Relaxed structures: Pd8Ga2Ge

Films of Pd8Ga2Ge were cut with (001) or (010) faces. Each has the bulk's composition, and bare surfaces. Indices refer to the conventional cell of the ordered crystal (Immm). The in-plane lattice was held at the bulk's, and all atoms relaxed.

The (001) surface of Pd8Ga2Ge (Immm), 11.4 Å film, relaxed in r2SCAN:
22
Lattice="4.0954 0 0 0 7.0394 0 0 0 23.0345" pbc="T T F"
Ga 2.048 0 6.556
Pd 0 1.472 6.882
Pd 0 5.567 6.882
Pd 2.048 3.52 7.099
Ge 0 3.52 8.559
Pd 2.048 1.329 8.688
Pd 2.048 5.71 8.688
Pd 2.048 3.52 10.28
Pd 0 1.614 10.474
Pd 0 5.425 10.474
Ga 2.048 0 10.846
Ga 0 3.52 12.188
Pd 2.048 1.905 12.56
Pd 2.048 5.134 12.56
Pd 0 0 12.754
Pd 0 2.19 14.347
Pd 0 4.849 14.347
Ge 2.048 0 14.475
Pd 0 0 15.936
Pd 2.048 2.048 16.153
Pd 2.048 4.992 16.153
Ga 0 3.52 16.478

The (001) surface of Pd8Ga2Ge (Immm), 11.4 Å film, relaxed in PBEsol:
22
Lattice="4.072 0 0 0 6.9874 0 0 0 23.0345" pbc="T T F"
Ga 2.036 0 6.57
Pd 0 1.467 6.928
Pd 0 5.52 6.928
Pd 2.036 3.494 7.129
Ge 0 3.494 8.591
Pd 2.036 1.318 8.705
Pd 2.036 5.669 8.705
Pd 2.036 3.494 10.286
Pd 0 1.592 10.476
Pd 0 5.395 10.476
Ga 2.036 0 10.86
Ga 0 3.494 12.174
Pd 2.036 1.901 12.558
Pd 2.036 5.086 12.558
Pd 0 0 12.749
Pd 0 2.176 14.33
Pd 0 4.812 14.33
Ge 2.036 0 14.443
Pd 0 0 15.906
Pd 2.036 2.026 16.106
Pd 2.036 4.961 16.106
Ga 0 3.494 16.465

The (010) surface of Pd8Ga2Ge (Immm), 10.5 Å film, relaxed in r2SCAN:
33
Lattice="11.4549 0 0 0 4.0954 0 0 0 23.1269" pbc="T T F"
Pd 0 0 6.12
Pd 1.373 2.048 7.108
Pd 10.082 2.048 7.108
Ga 2.389 0 7.914
Ga 9.066 0 7.914
Pd 4.16 2.048 7.973
Pd 7.295 2.048 7.973
Ge 5.727 0 8.418
Pd 0 0 8.924
Pd 1.825 2.048 9.728
Pd 9.63 2.048 9.728
Pd 3.812 0 10.039
Pd 7.643 0 10.039
Pd 5.727 2.048 10.217
Pd 1.401 0 11.563
Pd 10.054 0 11.563
Ge 0 2.048 11.563
Ga 3.551 2.048 11.563
Ga 7.903 2.048 11.563
Pd 5.727 2.048 12.91
Pd 3.812 0 13.088
Pd 7.643 0 13.088
Pd 1.825 2.048 13.399
Pd 9.63 2.048 13.399
Pd 0 0 14.203
Ge 5.727 0 14.709
Ga 2.389 0 15.213
Ga 9.066 0 15.213
Pd 4.16 2.048 15.154
Pd 7.295 2.048 15.154
Pd 1.373 2.048 16.019
Pd 10.082 2.048 16.019
Pd 0 0 17.007

The (010) surface of Pd8Ga2Ge (Immm), 10.5 Å film, relaxed in PBEsol:
33
Lattice="11.3756 0 0 0 4.072 0 0 0 23.1269" pbc="T T F"
Pd 0 0 6.165
Pd 1.351 2.036 7.14
Pd 10.024 2.036 7.14
Ga 2.387 0 7.932
Ga 8.989 0 7.932
Pd 4.128 2.036 8.008
Pd 7.247 2.036 8.008
Ge 5.688 0 8.417
Pd 0 0 8.949
Pd 1.805 2.036 9.733
Pd 9.57 2.036 9.733
Pd 3.79 0 10.053
Pd 7.586 0 10.053
Pd 5.688 2.036 10.229
Pd 1.4 0 11.563
Pd 9.975 0 11.563
Ge 0 2.036 11.563
Ga 3.518 2.036 11.563
Ga 7.857 2.036 11.563
Pd 5.688 2.036 12.898
Pd 3.79 0 13.074
Pd 7.586 0 13.074
Pd 1.805 2.036 13.394
Pd 9.57 2.036 13.394
Pd 0 0 14.178
Ge 5.688 0 14.71
Pd 4.128 2.036 15.119
Pd 7.247 2.036 15.119
Ga 2.387 0 15.195
Ga 8.989 0 15.195
Pd 1.351 2.036 15.987
Pd 10.024 2.036 15.987
Pd 0 0 16.962
